Relaxed structures: Cd2HgZnS4

A uniaxial stress strained Cd2HgZnS4 along [11-20]. Positive strain is tensile. Indices refer to the conventional cell of the ordered crystal (P3m1). The atoms and the rest of the lattice relaxed, so that the only stress is the imposed one.

Cd2HgZnS4 (P3m1), -1% uniaxial strain along [11-20], relaxed in PBEsol (VASP):
{"group": "Cm", "cell": {"a": 7.031, "b": 4.0, "c": 13.351, "beta": 90.01}, "sites": [["Cd", "2a", 0.3337, 0, 0.0108], ["Cd", "2a", 0.4999, 0.5, 0.7527], ["Hg", "2a", 0.333, 0, 0.4951], ["S", "2a", 0.0023, 0, 0.4223], ["S", "2a", 0.0027, 0, 0.941], ["S", "2a", 0.3309, 0, 0.6837], ["S", "2a", 0.3315, 0, 0.1998], ["Zn", "2a", 0.4993, 0.5, 0.2485]]}

Cd2HgZnS4 (P3m1), -2% uniaxial strain along [11-20], relaxed in PBEsol (VASP):
{"group": "Cm", "cell": {"a": 7.063, "b": 3.959, "c": 13.38, "beta": 90.01}, "sites": [["Cd", "2a", 0.0001, 0, 0.753], ["Cd", "2a", 0.3338, 0, 0.0112], ["Hg", "2a", 0.3326, 0, 0.4954], ["S", "2a", 0.0045, 0, 0.422], ["S", "2a", 0.0051, 0, 0.9407], ["S", "2a", 0.3288, 0, 0.6834], ["S", "2a", 0.3298, 0, 0.1996], ["Zn", "2a", 0.4987, 0.5, 0.2486]]}

Cd2HgZnS4 (P3m1), -3% uniaxial strain along [11-20], relaxed in PBEsol (VASP):
{"group": "Cm", "cell": {"a": 7.097, "b": 3.919, "c": 13.407, "beta": 90.03}, "sites": [["Cd", "2a", 0.0004, 0, 0.7533], ["Cd", "2a", 0.3339, 0, 0.0115], ["Hg", "2a", 0.3321, 0, 0.4957], ["S", "2a", 0.0067, 0, 0.4216], ["S", "2a", 0.0075, 0, 0.9405], ["S", "2a", 0.3268, 0, 0.6832], ["S", "2a", 0.3281, 0, 0.1993], ["Zn", "2a", 0.4979, 0.5, 0.2488]]}

Cd2HgZnS4 (P3m1), -3% uniaxial strain along [11-20], other dimensions held, relaxed in PBEsol (VASP):
{"group": "Cm", "cell": {"a": 6.998, "b": 3.919, "c": 13.323, "beta": 90.0}, "sites": [["Cd", "2a", 0.3339, 0, 0.9881], ["Cd", "2a", 0.4998, 0.5, 0.2464], ["Hg", "2a", 0.3328, 0, 0.5041], ["S", "2a", 0.005, 0, 0.5788], ["S", "2a", 0.0055, 0, 0.0595], ["S", "2a", 0.3282, 0, 0.317], ["S", "2a", 0.3294, 0, 0.8004], ["Zn", "2a", 0.4988, 0.5, 0.7517]]}
